Relaxed structures: GaAl3Sb4

In GaAl3Sb4, a fraction x of the Al atoms was replaced by B. Every composition used one cell of 8 atoms with 3 of these sites, and the atoms and the lattice relaxed.

GaAl3Sb4 (Pmm2), relaxed in r2SCAN+SOC (our DFT code):
{"group": "Pmm2", "cell": {"a": 4.361, "b": 8.723, "c": 6.164}, "sites": [["Al", "1d", 0.5, 0.5, 0.5005], ["Al", "2g", 0, 0.2491, 0], ["Ga", "1c", 0.5, 0, 0.4996], ["Sb", "1a", 0, 0, 0.7479], ["Sb", "1b", 0, 0.5, 0.751], ["Sb", "2h", 0.5, 0.2491, 0.2505]]}

GaAl2BSb4 (Pm), relaxed in LDA (CP2K):
{"group": "Pm", "cell": {"a": 5.895, "b": 4.116, "c": 8.31, "beta": 90.1}, "sites": [["Al", "1a", 0.0031, 0, 0.7499], ["Al", "1b", 0.4988, 0.5, 0.4831], ["B", "1a", 0.9918, 0, 0.2476], ["Ga", "1b", 0.4985, 0.5, 0.0202], ["Sb", "1a", 0.7664, 0, 0.0245], ["Sb", "1a", 0.77, 0, 0.4729], ["Sb", "1b", 0.1987, 0.5, 0.2497], ["Sb", "1b", 0.2727, 0.5, 0.752]]}

GaAlB2Sb4 (Pmm2), relaxed in r2SCAN (our DFT code):
{"group": "Pmm2", "cell": {"a": 3.998, "b": 7.996, "c": 5.848}, "sites": [["Al", "1d", 0.5, 0.5, 0.5007], ["B", "2g", 0, 0.2479, 0], ["Ga", "1c", 0.5, 0, 0.4995], ["Sb", "1a", 0, 0, 0.7808], ["Sb", "1b", 0, 0.5, 0.7869], ["Sb", "2h", 0.5, 0.2489, 0.2161]]}

GaAlB2Sb4 (Pmm2), relaxed in PBEsol (our DFT code):
{"group": "Pmm2", "cell": {"a": 3.972, "b": 7.942, "c": 5.83}, "sites": [["Al", "1d", 0.5, 0.5, 0.5007], ["B", "2g", 0, 0.2478, 0], ["Ga", "1c", 0.5, 0, 0.4995], ["Sb", "1a", 0, 0, 0.7825], ["Sb", "1b", 0, 0.5, 0.7892], ["Sb", "2h", 0.5, 0.2488, 0.2141]]}

GaAlB2Sb4 (Pmm2), relaxed in HSE06 (our DFT code):
{"group": "Pmm2", "cell": {"a": 3.982, "b": 7.963, "c": 5.842}, "sites": [["Al", "1d", 0.5, 0.5, 0.5005], ["B", "2g", 0, 0.2482, 0], ["Ga", "1c", 0.5, 0, 0.4996], ["Sb", "1a", 0, 0, 0.7824], ["Sb", "1b", 0, 0.5, 0.7875], ["Sb", "2h", 0.5, 0.2492, 0.215]]}

GaB3Sb4 (Pmm2), relaxed in r2SCAN (our DFT code):
{"group": "Pmm2", "cell": {"a": 3.844, "b": 7.758, "c": 5.487}, "sites": [["B", "1d", 0.5, 0.5, 0.496], ["B", "2g", 0, 0.2657, 0.9995], ["Ga", "1c", 0.5, 0, 0.4992], ["Sb", "1a", 0, 0, 0.8016], ["Sb", "1b", 0, 0.5, 0.7342], ["Sb", "2h", 0.5, 0.2734, 0.235]]}

GaB3Sb4 (Pmm2), relaxed in PBEsol (our DFT code):
{"group": "Pmm2", "cell": {"a": 3.814, "b": 7.723, "c": 5.46}, "sites": [["B", "1d", 0.5, 0.5, 0.4968], ["B", "2g", 0, 0.2661, 0.999], ["Ga", "1c", 0.5, 0, 0.4977], ["Sb", "1a", 0, 0, 0.8048], ["Sb", "1b", 0, 0.5, 0.7341], ["Sb", "2h", 0.5, 0.2745, 0.2343]]}

GaB3Sb4 (Pmm2), relaxed in r2SCAN+SOC (our DFT code):
{"group": "Pmm2", "cell": {"a": 3.843, "b": 7.757, "c": 5.487}, "sites": [["B", "1d", 0.5, 0.5, 0.496], ["B", "2g", 0, 0.2657, 0.9995], ["Ga", "1c", 0.5, 0, 0.4992], ["Sb", "1a", 0, 0, 0.8016], ["Sb", "1b", 0, 0.5, 0.7343], ["Sb", "2h", 0.5, 0.2734, 0.235]]}

GaB3Sb4 (Pmm2), relaxed in HSE06 (our DFT code):
{"group": "Pmm2", "cell": {"a": 3.833, "b": 7.733, "c": 5.467}, "sites": [["B", "1d", 0.5, 0.5, 0.4963], ["B", "2g", 0, 0.2662, 0.9996], ["Ga", "1c", 0.5, 0, 0.4994], ["Sb", "1a", 0, 0, 0.8028], ["Sb", "1b", 0, 0.5, 0.7337], ["Sb", "2h", 0.5, 0.2742, 0.2344]]}
